W2Ru7Ir (P3m1)

This crystal was built from Mo2Ru7Co (P3m1; itself made from Ru by substitution) by replacing Mo by W, then replacing Co by Ir.

How was it computed?
PBEsol: plane-wave DFT (our DFT code), gave the structure
HSE06: hybrid DFT (our DFT code), relaxed for itself
SevenNet-0: machine-learned potential, relaxed for itself

Computing times, on virtual CPUs of a shared AMD EPYC server
Method | k-points | One run
PBEsol (our DFT code) | 13×13×2 | 51 s on 1 CPU
v2-sregTM (VASP) | 13×13×2 | not given
r2SCAN (VASP) | 13×13×2 | not given
HSE06 (our DFT code) | 12×12×2 | 50 s on 8 CPUs
SevenNet-0 | n/a | under 1 s on 1 CPU
One run is the wall time to compute the 10-atom cell from scratch, at fixed geometry with those k-points, plus any analysis of its bands, orbitals and charges, which differs between methods.

HSE06 tends to make a metal's bands too wide and its moments too large, so a GGA is often nearer to measurement. The density of states is a broadened average over interpolated bands, and can be 20% or more from the value at the Fermi level itself.

Where are the atoms?
The crystal is trigonal (P3m1). Its primitive cell in extended XYZ format, in Å:
10
Lattice="2.3577 0 -1.3612 -2.3577 0 -1.3612 0 21.6322 0" pbc="T T T"
Ir -0.786 14.09 -1.361
W -0.786 1.091 -1.361
W 0.786 11.877 -1.361
Ru 0.786 3.318 -1.361
Ru -0.786 5.441 -1.361
Ru 0.786 7.531 -1.361
Ru -0.786 9.655 -1.361
Ru 0.786 16.299 -1.361
Ru -0.786 18.37 -1.361
Ru 0.786 20.49 -1.361

What does the calculation predict?
Property | PBEsol | HSE06 | SevenNet-0
Formation energy (eV/atom) | 0.011 | 0.024 | 0.055
Volume per atom (Å³) | 13.88 | 13.82 | 14.61
Bulk modulus (GPa) | n/a | n/a | 293
Density of states at E_F (states/eV per atom) | 0.83 | 0.64 | n/a
Highest phonon at Γ (cm⁻¹) | 254 | n/a | 240

It has no band gap in PBEsol, and the states at the Fermi level are mainly Ru d. It has none in HSE06 either.

What is known of its stability?
At 0 K, PBEsol finds no imaginary vibration at the zone centre, though SevenNet-0 finds it unstable, with imaginary vibration in a supercell of 40 atoms (down to 121i cm⁻¹).